Relaxed structures: YCuP

In YCuP, one Y atom in 10 was replaced by Ca, La or Lu. All runs used one cell of 30 atoms, in which the atoms and the lattice relaxed.

YCuP (I41md), relaxed in HSE06:
{"group": "I4_1md", "cell": {"a": 3.923, "c": 13.73}, "sites": [["Cu", "4a", 0, 0, 0.3323], ["P", "4a", 0, 0, 0.1669], ["Y", "4a", 0, 0, 0.7501]]}

Ca substituting for Y in YCuP (I41md), 1 in 10, relaxed in r2SCAN:
30
Lattice="-3.9256 -7.8636 0 7.8515 -3.9319 0 -1.9629 5.8978 6.8387" pbc="T T T"
Y -0.001 -7.864 0.002
Y 3.925 -7.864 0.005
Y 0.001 -3.931 0.005
Y 3.927 -3.931 0.002
P 1.944 -9.823 1.141
P -1.936 -5.887 1.147
P 1.963 -5.898 1.134
P 5.862 -5.908 1.147
P 1.982 -1.973 1.141
Cu 1.946 -7.862 2.285
Cu -1.963 -3.932 2.301
Cu 1.98 -3.934 2.285
Cu 5.854 -3.935 2.291
Cu 1.997 0.003 2.291
Y 0.006 -5.892 3.415
Y 3.92 -5.904 3.415
Y 0.007 -1.97 3.419
Y 3.926 -1.966 3.416
Y -0.007 1.97 3.419
P 1.961 -3.916 4.543
P 5.891 -0.016 4.543
P -1.963 -3.932 4.561
P -1.964 -0.009 4.556
P 1.964 0.009 4.556
Cu 0.001 -3.896 5.713
Cu -3.928 0.043 5.714
Cu 0 0 5.709
Cu 3.928 -0.043 5.714
Cu -0.001 3.896 5.713
Ca 1.963 -5.898 6.836

Ca substituting for Y in YCuP (I41md), 1 in 10, relaxed in PBEsol:
30
Lattice="-3.8862 -7.7866 0 7.7723 -3.8933 0 -1.9431 5.8399 6.7888" pbc="T T T"
Y 3.885 -7.785 0.007
Y 0.002 -3.895 0.007
Ca 0 0 0
P 1.922 -9.725 1.134
P 5.801 -5.851 1.139
P -1.914 -5.829 1.139
P 1.943 -5.84 1.126
P 1.964 -1.955 1.134
Cu 1.923 -7.784 2.266
Cu -1.943 -3.893 2.281
Cu 1.963 -3.896 2.266
Cu 5.796 -3.895 2.272
Cu 1.977 0.002 2.272
Y 0.006 -5.833 3.394
Y 3.88 -5.847 3.394
Y 0.006 -1.949 3.397
Y 3.886 -1.947 3.395
Y -0.006 1.949 3.397
P -1.943 -3.893 4.526
P 1.941 -3.874 4.509
P -1.945 -0.009 4.523
P 1.945 0.009 4.523
P 5.831 -0.02 4.509
Cu 0.003 -3.862 5.67
Cu -3.891 0.035 5.671
Cu 0 0 5.666
Cu 3.891 -0.035 5.671
Cu -0.003 3.862 5.67
Y -1.944 -1.948 6.788
Y 1.944 1.948 6.788

Ca substituting for Y in YCuP (I41md), 1 in 10, relaxed in HSE06:
30
Lattice="-3.9241 -7.8667 0 7.8488 -3.9336 0 -1.9623 5.9002 6.8839" pbc="T T T"
Y 0 -7.867 0.004
Y 3.924 -7.865 0.006
Y 0 -3.936 0.006
Y 3.925 -3.933 0.004
P 1.939 -9.825 1.149
P 1.962 -5.9 1.138
P 1.986 -1.976 1.149
P -1.928 -5.887 1.155
P 5.853 -5.913 1.155
Cu 1.943 -7.863 2.299
Cu -1.962 -3.933 2.32
Cu 1.982 -3.937 2.299
Cu 5.847 -3.937 2.307
Cu 2.002 0.003 2.307
Y 0.007 -5.894 3.434
Y 3.918 -5.907 3.434
Y 0.01 -1.973 3.445
Y 3.924 -1.967 3.439
Y -0.01 1.973 3.445
P -1.962 -3.933 4.592
P 1.959 -3.914 4.566
P -1.964 -0.013 4.582
P 1.964 0.013 4.582
P 5.89 -0.02 4.566
Cu 0 0 5.747
Cu 0.003 -3.89 5.754
Cu 3.929 -0.056 5.755
Cu -3.929 0.056 5.755
Cu -0.003 3.89 5.754
Ca 1.962 -5.9 6.88

La substituting for Y in YCuP (I41md), 1 in 10, relaxed in r2SCAN:
30
Lattice="-3.9448 -7.8992 0 7.8926 -3.9511 0 -1.9739 5.9251 6.8461" pbc="T T T"
Y 3.934 -7.897 0.014
Y 0.014 -3.953 0.014
P 1.945 -9.86 1.143
P 1.974 -5.925 1.142
P 2.003 -1.99 1.143
P -1.94 -5.906 1.153
P 5.888 -5.944 1.153
Cu 1.963 -7.896 2.291
Cu 1.985 -3.955 2.291
Cu 5.867 -3.951 2.303
Cu -1.972 -3.95 2.309
Cu 2.025 0 2.303
Y 0.006 -5.916 3.424
Y 3.941 -5.934 3.424
Y 0.001 -1.967 3.418
Y 3.946 -1.976 3.411
Y -0.001 1.967 3.418
P 1.973 -3.92 4.548
P 5.92 -0.031 4.548
P -1.972 -3.95 4.563
P -1.971 -0.008 4.561
P 1.971 0.008 4.561
Cu -0.019 -3.879 5.707
Cu 3.931 -0.088 5.714
Cu 0 0 5.715
Cu -3.931 0.088 5.714
Cu 0.019 3.879 5.707
La 1.974 -5.925 6.834
Y -1.977 -1.961 6.841
Y 1.977 1.961 6.841

La substituting for Y in YCuP (I41md), 1 in 10, relaxed in PBEsol:
30
Lattice="-3.9031 -7.8155 0 7.8087 -3.909 0 -1.9528 5.8622 6.7951" pbc="T T T"
Y 3.892 -7.814 0.019
Y 0.014 -3.911 0.019
P 1.923 -9.757 1.134
P 1.953 -5.862 1.133
P 5.826 -5.88 1.144
P -1.92 -5.844 1.144
P 1.982 -1.968 1.134
Cu 1.939 -7.812 2.272
Cu -1.952 -3.908 2.29
Cu 1.967 -3.913 2.272
Cu 5.806 -3.909 2.282
Cu 2.002 0 2.282
Y 0.008 -5.853 3.404
Y 3.898 -5.872 3.404
Y 3.904 -1.955 3.387
Y 0.002 -1.945 3.391
Y -0.002 1.945 3.391
P -1.952 -3.908 4.528
P 1.952 -3.877 4.515
P -1.95 -0.007 4.527
P 1.95 0.007 4.527
P 5.856 -0.032 4.515
Cu -0.016 -3.838 5.663
Cu 3.891 -0.087 5.669
Cu 0 0 5.671
Cu -3.891 0.087 5.669
Cu 0.016 3.838 5.663
La 1.953 -5.862 6.785
Y -1.959 -1.94 6.792
Y 1.959 1.94 6.792

La substituting for Y in YCuP (I41md), 1 in 10, relaxed in HSE06:
30
Lattice="-3.9431 -7.8946 0 7.8894 -3.9489 0 -1.9732 5.9217 6.8856" pbc="T T T"
Y 3.932 -7.891 0.017
Y 0.014 -3.952 0.017
P 1.945 -9.857 1.148
P 1.973 -5.922 1.148
P 2.001 -1.987 1.148
P -1.939 -5.905 1.157
P 5.886 -5.939 1.157
Cu 1.962 -7.892 2.308
Cu 1.985 -3.952 2.308
Cu -1.972 -3.947 2.323
Cu 5.864 -3.949 2.317
Cu 2.025 0 2.317
Y 0.006 -5.912 3.443
Y 3.94 -5.931 3.443
Y 0.002 -1.966 3.436
Y 3.945 -1.974 3.429
Y -0.002 1.966 3.436
P -1.972 -3.947 4.587
P 1.972 -3.919 4.576
P -1.97 -0.011 4.585
P 1.97 0.011 4.585
P 5.918 -0.029 4.576
Cu -0.018 -3.872 5.743
Cu 3.93 -0.096 5.747
Cu 0 0 5.75
Cu -3.93 0.096 5.747
Cu 0.018 3.872 5.743
La 1.973 -5.922 6.871
Y -1.977 -1.959 6.881
Y 1.977 1.959 6.881

Lu substituting for Y in YCuP (I41md), 1 in 10, relaxed in r2SCAN:
30
Lattice="-3.9152 -7.8332 0 7.8305 -3.9167 0 -1.9577 5.8749 6.8184" pbc="T T T"
Y 0.003 -7.839 0.002
Y 3.913 -3.911 0.002
Lu 0 0 0.003
P 1.97 -9.796 1.133
P -1.971 -5.88 1.131
P 1.958 -5.875 1.133
P 5.887 -5.869 1.131
P 1.945 -1.954 1.133
Cu 1.962 -7.834 2.285
Cu -1.958 -3.917 2.282
Cu 1.953 -3.915 2.285
Cu 5.903 -3.916 2.282
Cu 1.928 0 2.282
Y -0.003 -5.879 3.404
Y 3.919 -5.871 3.404
Y 0 -1.964 3.414
Y 3.915 -1.958 3.41
Y 0 1.964 3.414
P -1.958 -3.917 4.545
P 1.958 -3.928 4.545
P -1.959 0.002 4.544
P 1.959 -0.002 4.544
P 5.873 0.011 4.545
Cu 0.01 -3.951 5.7
Cu -3.923 -0.036 5.698
Cu 0 0 5.696
Cu 3.923 0.036 5.698
Cu -0.01 3.951 5.7
Y 1.963 -1.959 6.81
Y -1.963 1.959 6.81

Lu substituting for Y in YCuP (I41md), 1 in 10, relaxed in PBEsol:
30
Lattice="-3.8757 -7.7541 0 7.7516 -3.8771 0 -1.9379 5.8156 6.7707" pbc="T T T"
Y 0.004 -7.759 0.004
Y 3.872 -3.872 0.004
Lu 0 0 0.007
P 1.951 -9.697 1.125
P -1.951 -5.821 1.123
P 1.938 -5.816 1.124
P 5.827 -5.811 1.123
P 1.925 -1.934 1.125
Cu 1.943 -7.755 2.266
Cu -1.938 -3.877 2.264
Cu 1.933 -3.876 2.266
Cu 5.841 -3.877 2.265
Cu 1.91 0 2.265
Y -0.003 -5.819 3.381
Y 3.879 -5.812 3.381
Y 0 -1.944 3.394
Y 3.876 -1.939 3.389
Y 0 1.944 3.394
P -1.938 -3.877 4.513
P 1.938 -3.888 4.512
P -1.939 0.001 4.512
P 1.939 -0.001 4.512
P 5.814 0.011 4.512
Cu 0.009 -3.91 5.658
Cu -3.883 -0.035 5.655
Cu 0 0 5.654
Cu 3.883 0.035 5.655
Cu -0.009 3.91 5.658
Y 1.943 -1.938 6.764
Y -1.943 1.938 6.764

Lu substituting for Y in YCuP (I41md), 1 in 10, relaxed in HSE06:
30
Lattice="-3.9153 -7.8347 0 7.8306 -3.9174 0 -1.9576 5.876 6.8613" pbc="T T T"
Y 0.002 -7.84 0.001
Y 3.913 -3.912 0.001
Lu 0 0 0.004
P 1.967 -9.796 1.139
P -1.967 -5.879 1.138
P 1.958 -5.876 1.138
P 5.883 -5.873 1.138
P 1.949 -1.956 1.139
Cu 1.961 -7.835 2.3
Cu -1.958 -3.917 2.299
Cu 1.955 -3.917 2.3
Cu 5.895 -3.917 2.299
Cu 1.936 0 2.299
Y -0.002 -5.879 3.427
Y 3.918 -5.873 3.427
Y 0 -1.963 3.435
Y 3.915 -1.959 3.433
Y 0 1.963 3.435
P -1.958 -3.917 4.571
P 1.958 -3.924 4.569
P -1.959 0.002 4.571
P 1.959 -0.002 4.571
P 5.873 0.006 4.569
Cu 0.008 -3.945 5.736
Cu -3.922 -0.031 5.735
Cu 0 0 5.733
Cu 3.922 0.031 5.735
Cu -0.008 3.945 5.736
Y 1.962 -1.958 6.854
Y -1.962 1.958 6.854
